Crystal record: Cd3Pb2Se3TeS (Cm)

Cd3Pb2Se3TeS was derived from Cd3Zn2Se3Te2 (Cm; itself made from CdSe by substitution) by replacing 50% of the Te by S in an ordered pattern, then replacing Zn by Pb.

HSE06: hybrid DFT (VASP), gave the structure
r2SCAN: meta-GGA DFT (VASP), relaxed for itself
PET-OMat-S: machine-learned potential, relaxed for itself

Computing times, on virtual CPUs of a shared Intel Xeon server
Method | k-points | One run
HSE06 (VASP) | 3×2×3 | not given
r2SCAN (VASP) | 6×5×6 | not given
GLLB-SC (GPAW) | 6×5×6 | 6.7 min on 4 CPUs
PET-OMat-S | n/a | under 1 s on 1 CPU
One run is the wall time to compute the 10-atom cell from scratch, at fixed geometry with those k-points, plus any analysis of its bands, orbitals and charges, which differs between methods. Semilocal runs correct the energies, forces and stresses of HSE06 (VASP) for a coarse k-mesh, and a single run's time leaves them out.

An atom moved by 0.9 Å as the cell relaxed, so its bonds may not be those that it was built with. Spin-orbit coupling is left out of the properties listed below, though the crystal holds Pb and Te. The formation energy's elemental references include the S8 molecule. The HSE06 k-mesh is coarse, which can put its gap about 0.1 eV off.

data_Cd3Pb2Se3TeS
_symmetry_space_group_name_H-M 'Cm'
_symmetry_Int_Tables_number 8
_cell_length_a 25.749
_cell_length_b 4.338
_cell_length_c 6.09
_cell_angle_alpha 90
_cell_angle_beta 100.64
_cell_angle_gamma 90
loop_
_atom_site_label
_atom_site_fract_x
_atom_site_fract_y
_atom_site_fract_z
Pb1 0.0046 0 0.0378
Pb2 0.3909 0 0.332
Se1 0.8794 0 0.6183
Se2 0.2895 0 0.0283
Se3 0.7016 0 0.4574
Cd1 0.7885 0 0.7707
Cd2 0.2041 0 0.2099
Cd3 0.6089 0 0.5923
S1 0.5227 0 0.3155
Te1 0.1096 0 0.8878

Property | HSE06 | r2SCAN | PET-OMat-S
Band gap (eV) | 2.02 | 1.54 | n/a
Formation energy (eV/atom) | −0.564 | −0.589 | −0.490
Volume per atom (Å³) | 33.43 | 32.85 | 34.24
Bulk modulus (GPa) | n/a | n/a | 31
Harmonic-mean electron mass (m_e) | n/a | 0.512 | n/a

In HSE06 the gap is indirect.

At 0 K, PET-OMat-S finds a vibration that is very soft or unstable.